Relaxed structures: WAlO4

Films of WAlO4 with (100) faces were cut to different thicknesses. Each has the bulk's composition, and bare surfaces. The in-plane lattice was held at the bulk's, and all atoms relaxed.

WAlO4 (Cmmm), relaxed in r2SCAN+SOC:
{"group": "Cmmm", "cell": {"a": 6.332, "b": 6.635, "c": 2.826}, "sites": [["Al", "2a", 0, 0, 0], ["O", "4h", 0.1992, 0, 0.5], ["O", "4i", 0, 0.2855, 0], ["W", "2c", 0, 0.5, 0.5]]}

The (100) surface of WAlO4 (Cmmm), 6.3 Å film, relaxed in r2SCAN:
12
Lattice="2.8248 0 0 0 6.6378 0 0 0 18.706" pbc="T T F"
O 1.412 3.319 6.183
Al 0 3.319 7.057
O 0 1.321 7.57
O 0 5.317 7.57
W 1.412 0 8.056
O 1.412 3.319 8.909
O 1.412 0 9.797
W 1.412 3.319 10.65
O 0 1.998 11.136
O 0 4.64 11.136
Al 0 0 11.65
O 1.412 0 12.523

The (100) surface of WAlO4 (Cmmm), 6.3 Å film, relaxed in PBEsol:
12
Lattice="2.8175 0 0 0 6.6486 0 0 0 18.706" pbc="T T F"
O 1.409 3.324 6.18
Al 0 3.324 7.079
O 0 1.316 7.58
O 0 5.332 7.58
W 1.409 0 8.07
O 1.409 3.324 8.885
O 1.409 0 9.821
W 1.409 3.324 10.637
O 0 2.008 11.126
O 0 4.641 11.126
Al 0 0 11.627
O 1.409 0 12.526

The (100) surface of WAlO4 (Cmmm), 6.3 Å film, relaxed in r2SCAN+SOC:
12
Lattice="2.8262 0 0 0 6.6353 0 0 0 18.706" pbc="T T F"
O 1.413 3.318 6.185
Al 0 3.318 7.058
O 0 1.32 7.571
O 0 5.316 7.571
W 1.413 0 8.056
O 1.413 3.318 8.909
O 1.413 0 9.797
W 1.413 3.318 10.65
O 0 1.998 11.135
O 0 4.637 11.135
Al 0 0 11.648
O 1.413 0 12.521

The (100) surface of WAlO4 (Cmmm), 9.5 Å film, relaxed in r2SCAN:
18
Lattice="2.8248 0 0 0 6.6378 0 0 0 21.8791" pbc="T T F"
O 1.412 3.319 6.42
Al 0 3.319 7.349
O 0 1.278 7.442
O 0 5.359 7.442
W 1.412 0 7.897
O 1.412 3.319 9.06
O 1.412 0 9.707
Al 0 0 10.94
O 0 1.857 10.94
W 1.412 3.319 10.94
O 0 4.781 10.94
O 1.412 0 12.172
O 1.412 3.319 12.819
W 1.412 0 13.982
O 0 1.278 14.437
O 0 5.359 14.437
Al 0 3.319 14.53
O 1.412 3.319 15.459

The (100) surface of WAlO4 (Cmmm), 9.5 Å film, relaxed in PBEsol:
18
Lattice="2.8175 0 0 0 6.6486 0 0 0 21.8791" pbc="T T F"
O 1.409 3.324 6.416
O 0 1.275 7.421
Al 0 3.324 7.367
O 0 5.374 7.421
W 1.409 0 7.89
O 1.409 3.324 9.054
O 1.409 0 9.706
Al 0 0 10.94
O 0 1.867 10.94
W 1.409 3.324 10.94
O 0 4.782 10.94
O 1.409 0 12.173
O 1.409 3.324 12.825
W 1.409 0 13.989
O 0 1.275 14.458
Al 0 3.324 14.512
O 0 5.374 14.458
O 1.409 3.324 15.464

The (100) surface of WAlO4 (Cmmm), 9.5 Å film, relaxed in r2SCAN+SOC:
18
Lattice="2.8262 0 0 0 6.6353 0 0 0 21.8791" pbc="T T F"
O 1.413 3.318 6.425
O 0 1.276 7.441
Al 0 3.318 7.353
O 0 5.359 7.441
W 1.413 0 7.897
O 1.413 3.318 9.06
O 1.413 0 9.708
Al 0 0 10.94
O 0 1.859 10.94
W 1.413 3.318 10.94
O 0 4.776 10.94
O 1.413 0 12.171
O 1.413 3.318 12.819
W 1.413 0 13.982
O 0 1.276 14.439
O 0 5.359 14.439
Al 0 3.318 14.526
O 1.413 3.318 15.455

The (100) surface of WAlO4 (Cmmm), 12.7 Å film, relaxed in r2SCAN:
24
Lattice="2.8248 0 0 0 6.6378 0 0 0 25.0522" pbc="T T F"
O 1.412 3.319 6.202
Al 0 3.319 7.085
O 0 1.299 7.494
O 0 5.339 7.494
W 1.412 0 7.985
O 1.412 3.319 8.931
O 1.412 0 9.775
W 1.412 3.319 10.714
O 0 1.903 10.889
O 0 4.735 10.889
Al 0 0 11.176
O 1.412 0 12.292
O 1.412 3.319 12.761
Al 0 3.319 13.876
O 0 1.416 14.163
O 0 5.222 14.163
W 1.412 0 14.338
O 1.412 3.319 15.277
O 1.412 0 16.122
W 1.412 3.319 17.067
O 0 2.02 17.558
O 0 4.618 17.558
Al 0 0 17.967
O 1.412 0 18.85

The (100) surface of WAlO4 (Cmmm), 12.7 Å film, relaxed in PBEsol:
24
Lattice="2.8175 0 0 0 6.6486 0 0 0 25.0522" pbc="T T F"
O 1.409 3.324 6.197
Al 0 3.324 7.104
O 0 1.296 7.495
O 0 5.353 7.495
W 1.409 0 7.988
O 1.409 3.324 8.919
O 1.409 0 9.784
W 1.409 3.324 10.713
O 0 1.908 10.885
O 0 4.74 10.885
Al 0 0 11.173
O 1.409 0 12.302
O 1.409 3.324 12.75
Al 0 3.324 13.879
O 0 1.416 14.167
O 0 5.233 14.167
W 1.409 0 14.339
O 1.409 3.324 15.268
O 1.409 0 16.133
W 1.409 3.324 17.064
O 0 2.029 17.558
O 0 4.62 17.558
Al 0 0 17.949
O 1.409 0 18.856

The (100) surface of WAlO4 (Cmmm), 12.7 Å film, relaxed in r2SCAN+SOC:
24
Lattice="2.8262 0 0 0 6.6353 0 0 0 25.0522" pbc="T T F"
O 1.413 3.318 6.209
Al 0 3.318 7.092
O 0 1.297 7.497
O 0 5.338 7.497
W 1.413 0 7.986
O 1.413 3.318 8.933
O 1.413 0 9.777
W 1.413 3.318 10.716
O 0 1.903 10.891
O 0 4.732 10.891
Al 0 0 11.175
O 1.413 0 12.292
O 1.413 3.318 12.761
Al 0 3.318 13.877
O 0 1.414 14.161
O 0 5.221 14.161
W 1.413 0 14.336
O 1.413 3.318 15.275
O 1.413 0 16.12
W 1.413 3.318 17.066
O 0 2.02 17.555
O 0 4.615 17.555
Al 0 0 17.96
O 1.413 0 18.843

The (100) surface of WAlO4 (Cmmm), 15.9 Å film, relaxed in r2SCAN:
30
Lattice="2.8248 0 0 0 6.6378 0 0 0 28.2253" pbc="T T F"
O 1.412 3.319 6.263
Al 0 3.319 7.145
O 0 1.294 7.454
O 0 5.344 7.454
W 1.412 0 7.935
O 1.412 3.319 9.036
O 1.412 0 9.743
W 1.412 3.319 10.84
O 0 1.883 10.942
O 0 4.755 10.942
Al 0 0 11.033
O 1.412 0 12.215
O 1.412 3.319 12.842
W 1.412 0 14.113
O 0 1.387 14.113
Al 0 3.319 14.113
O 0 5.25 14.113
O 1.412 3.319 15.383
O 1.412 0 16.01
Al 0 0 17.192
O 0 1.883 17.283
O 0 4.755 17.283
W 1.412 3.319 17.386
O 1.412 0 18.482
O 1.412 3.319 19.189
W 1.412 0 20.291
O 0 1.294 20.772
O 0 5.344 20.772
Al 0 3.319 21.08
O 1.412 3.319 21.962

The (100) surface of WAlO4 (Cmmm), 15.9 Å film, relaxed in PBEsol:
30
Lattice="2.8175 0 0 0 6.6486 0 0 0 28.2253" pbc="T T F"
O 1.409 3.324 6.256
Al 0 3.324 7.161
O 0 1.292 7.445
O 0 5.357 7.445
W 1.409 0 7.928
O 1.409 3.324 9.024
O 1.409 0 9.74
W 1.409 3.324 10.836
O 0 1.889 10.937
O 0 4.759 10.937
Al 0 0 11.025
O 1.409 0 12.215
O 1.409 3.324 12.836
W 1.409 0 14.113
O 0 1.392 14.113
Al 0 3.324 14.113
O 0 5.257 14.113
O 1.409 3.324 15.39
O 1.409 0 16.01
Al 0 0 17.2
O 0 1.889 17.289
O 0 4.759 17.289
W 1.409 3.324 17.389
O 1.409 0 18.485
O 1.409 3.324 19.201
W 1.409 0 20.298
O 0 1.292 20.781
O 0 5.357 20.781
Al 0 3.324 21.064
O 1.409 3.324 21.97

The (100) surface of WAlO4 (Cmmm), 15.9 Å film, relaxed in r2SCAN+SOC:
30
Lattice="2.8262 0 0 0 6.6353 0 0 0 28.2253" pbc="T T F"
O 1.413 3.318 6.269
Al 0 3.318 7.151
O 0 1.293 7.457
O 0 5.343 7.457
W 1.413 0 7.937
O 1.413 3.318 9.039
O 1.413 0 9.745
W 1.413 3.318 10.842
O 0 1.883 10.944
O 0 4.752 10.944
Al 0 0 11.034
O 1.413 0 12.216
O 1.413 3.318 12.843
W 1.413 0 14.113
O 0 1.386 14.113
Al 0 3.318 14.113
O 0 5.249 14.113
O 1.413 3.318 15.383
O 1.413 0 16.01
Al 0 0 17.191
O 0 1.883 17.282
O 0 4.752 17.282
W 1.413 3.318 17.384
O 1.413 0 18.481
O 1.413 3.318 19.187
W 1.413 0 20.289
O 0 1.293 20.768
O 0 5.343 20.768
Al 0 3.318 21.074
O 1.413 3.318 21.956
